Computed properties of In3GaSb3N (Pm)

In3GaSb3N was built from In3GaN4 (Pm; itself made from InN by substitution) by replacing 75% of the N by Sb in an ordered pattern.

We optimised the atoms and lattice with plane-wave PBEsol, keeping the symmetry. We then ran r2SCAN on the result. For comparison we relaxed it with the machine-learned potential PET-OMat-S.

Computing times, on virtual CPUs of a shared Intel Xeon (Granite Rapids) server
Method | k-points | One run
PBEsol | 6×10×6 | 4.3 min on 2 CPUs
r2SCAN | 6×10×6 | 4.9 min on 1 CPU
HSE06 | 4×6×3 | 5 min on 4 CPUs
PET-OMat-S | n/a | under 1 s on 1 CPU
One run is the wall time to compute the 8-atom cell from scratch, at fixed geometry with those k-points, plus any analysis of its bands, orbitals and charges, which differs between methods.

The density of states is a broadened average over interpolated bands, and can be 20% or more from the value at the Fermi level itself.

Method | Formation energy (eV/atom) | Volume per atom (Å³) | Bulk modulus (GPa) | Density of states within 0.4 eV of E_F (states/eV per atom)
PBEsol | 0.075 | 27.16 | n/a | 0.20
PET-OMat-S | 0.054 | 28.69 | 44 | n/a
r2SCAN | n/a | n/a | n/a | 0.16

It has no band gap in PBEsol.

At 0 K, PET-OMat-S finds no imaginary vibration in a supercell of 16 atoms. In PBEsol it is unstable against its elements.

The crystal is monoclinic (Pm). Its primitive cell in POSCAR format:
In3GaSb3N
1.0
6.8668 0 -0.0208
0 4.1846 0
-0.0223 0 7.562
Sb N Ga In
3 1 1 3
Direct
0.1183 0.5 0.8434
0.6225 0 0.6239
0.6063 0.5 0.2006
0.132 0 0.3309
0.415 0 0.3289
0.5243 0.5 0.8438
0.0302 0 0.6054
0.0315 0.5 0.2231